Relaxed structures: BeSe

In BeSe, one Be atom in 27 was replaced by Te or Pt. All runs used one cell of 54 atoms, in which the atoms and the lattice relaxed.

Te substituting for Be in BeSe (F-43m), 1 in 27, relaxed in r2SCAN (VASP):
{"group": "R3m", "cell": {"a": 11.084, "c": 27.196}, "sites": [["Be", "3a", 0, 0, 0.3356], ["Be", "3a", 0, 0, 0.6691], ["Be", "9b", 0.1053, 0.5526, 0.5547], ["Be", "9b", 0.1108, 0.2216, 0.2229], ["Be", "9b", 0.1109, 0.2218, 0.5569], ["Be", "9b", 0.216, 0.108, 0.1131], ["Be", "9b", 0.2216, 0.4432, 0.4463], ["Be", "9b", 0.2222, 0.4444, 0.1126], ["Be", "18c", 0.0089, 0.3357, 0.3368], ["Se", "3a", 0, 0, 0.0915], ["Se", "3a", 0, 0, 0.4184], ["Se", "3a", 0, 0, 0.7521], ["Se", "9b", 0.0603, 0.5302, 0.6361], ["Se", "9b", 0.1108, 0.5554, 0.9737], ["Se", "9b", 0.111, 0.5555, 0.3074], ["Se", "9b", 0.2207, 0.1103, 0.1947], ["Se", "9b", 0.2215, 0.4431, 0.5293], ["Se", "9b", 0.2221, 0.1111, 0.5294], ["Se", "18c", 0.0004, 0.3336, 0.7521], ["Te", "3a", 0, 0, 0.9728]]}

Te substituting for Be in BeSe (F-43m), 1 in 27, relaxed in PBEsol (GPAW):
{"group": "R3m", "cell": {"a": 11.017, "c": 27.046}, "sites": [["Be", "3a", 0, 0, 0.3357], ["Be", "3a", 0, 0, 0.6692], ["Be", "9b", 0.1067, 0.5533, 0.5549], ["Be", "9b", 0.1107, 0.2213, 0.2229], ["Be", "9b", 0.1108, 0.2216, 0.5569], ["Be", "9b", 0.216, 0.108, 0.1129], ["Be", "9b", 0.2216, 0.4433, 0.4463], ["Be", "9b", 0.2222, 0.1111, 0.446], ["Be", "18c", 0.0092, 0.3365, 0.3371], ["Se", "3a", 0, 0, 0.0894], ["Se", "3a", 0, 0, 0.4185], ["Se", "3a", 0, 0, 0.7522], ["Se", "9b", 0.0588, 0.5294, 0.6361], ["Se", "9b", 0.1109, 0.5555, 0.9737], ["Se", "9b", 0.1111, 0.2221, 0.6407], ["Se", "9b", 0.2207, 0.1104, 0.1945], ["Se", "9b", 0.2214, 0.4429, 0.5293], ["Se", "9b", 0.2222, 0.4444, 0.1961], ["Se", "18c", 0.0006, 0.3336, 0.7523], ["Te", "3a", 0, 0, 0.9716]]}

Pt substituting for Be in BeSe (F-43m), 1 in 27, spin-polarized, relaxed in r2SCAN (VASP):
{"group": "F-43m", "cell": {"a": 15.57}, "sites": [["Be", "16e", 0.1665, 0.1665, 0.3335], ["Be", "16e", 0.1666, 0.1666, 0.6666], ["Be", "24f", 0, 0, 0.3333], ["Be", "48h", 0.0003, 0.1679, 0.8321], ["Pt", "4a", 0, 0, 0], ["Se", "4d", 0.25, 0.25, 0.75], ["Se", "16e", 0.0833, 0.0833, 0.4167], ["Se", "16e", 0.0908, 0.0908, 0.0908], ["Se", "24g", 0.0835, 0.25, 0.25], ["Se", "48h", 0.0833, 0.0833, 0.75]]}

Pt substituting for Be in BeSe (F-43m), 1 in 27, spin-polarized, relaxed in PBEsol (GPAW):
{"group": "F-43m", "cell": {"a": 15.489}, "sites": [["Be", "16e", 0.1665, 0.1665, 0.3335], ["Be", "16e", 0.1666, 0.1666, 0.6666], ["Be", "24f", 0, 0, 0.3333], ["Be", "48h", 0.0005, 0.1678, 0.8322], ["Pt", "4a", 0, 0, 0], ["Se", "4d", 0.25, 0.25, 0.75], ["Se", "16e", 0.0833, 0.0833, 0.4167], ["Se", "16e", 0.0908, 0.0908, 0.0908], ["Se", "24g", 0.0836, 0.25, 0.25], ["Se", "48h", 0.0832, 0.0832, 0.75]]}
